Crystal record: Cr3Re (P4/mmm)

This crystal was derived from Mo3Re (P4/mmm; itself made from Mo by substitution) by replacing Mo by Cr.

Method
We optimised the atoms and lattice with plane-wave r2SCAN in VASP, keeping the symmetry. We then ran LDA (GPAW) on the result. For comparison we relaxed it with PBEsol (VASP) and the machine-learned potential PET-OMat-S.

Computing times, on virtual CPUs of a shared Intel Xeon server
Method | k-points | One run
r2SCAN (VASP) | 9×9×13 | not given
PBEsol (VASP) | 9×9×13 | not given
LDA (GPAW) | 9×9×13 | 89 s on 2 CPUs
rSCAN (VASP) | 9×9×13 | not given
PET-OMat-S | n/a | under 1 s on 1 CPU
One run is the wall time to compute the 4-atom cell from scratch, at fixed geometry with those k-points, plus any analysis of its bands, orbitals and charges, which differs between methods.

The properties listed below are for a state with no moment on Cr. The Fermi velocity is from interpolated bands, which at times puts it 10 to 20% too low. The density of states is a broadened average over interpolated bands, and can be 20% or more from the value at the Fermi level itself. A review of the runs doubts the formation energy from r2SCAN (VASP) and rSCAN (VASP), as the reference from which the result counts may be unsound.

Structure
The crystal is tetragonal (P4/mmm). Its primitive cell in extended XYZ format, in Å:
4
Lattice="4.1008 0 0 0 4.1008 0 0 0 2.9092" pbc="T T T"
Cr 0 2.05 0
Cr 2.05 2.05 1.455
Cr 2.05 0 0
Re 0 0 1.455

Properties
Property | Method and value
Formation energy (eV/atom) | r2SCAN gives 0.212, PBEsol gives 0.037, PET-OMat-S gives 0.031
Volume per atom (Å³) | r2SCAN gives 12.23, PBEsol gives 12.12, PET-OMat-S gives 12.57
Bulk modulus (GPa) | PET-OMat-S gives 252
Density of states at E_F (states/eV per atom) | r2SCAN gives 0.99, PBEsol gives 1.05, LDA gives 1.07
Highest phonon at Γ (cm⁻¹) | PET-OMat-S gives 301
Mean Fermi velocity (10⁵ m/s) | r2SCAN gives 3.8, PBEsol gives 3.5, LDA gives 3.5

It has no band gap in r2SCAN, and the states at the Fermi level are mainly Cr d.

Stability
At 0 K, local-orbital PBEsol in the program CP2K finds no imaginary vibration at the zone centre. In r2SCAN it is unstable against its elements.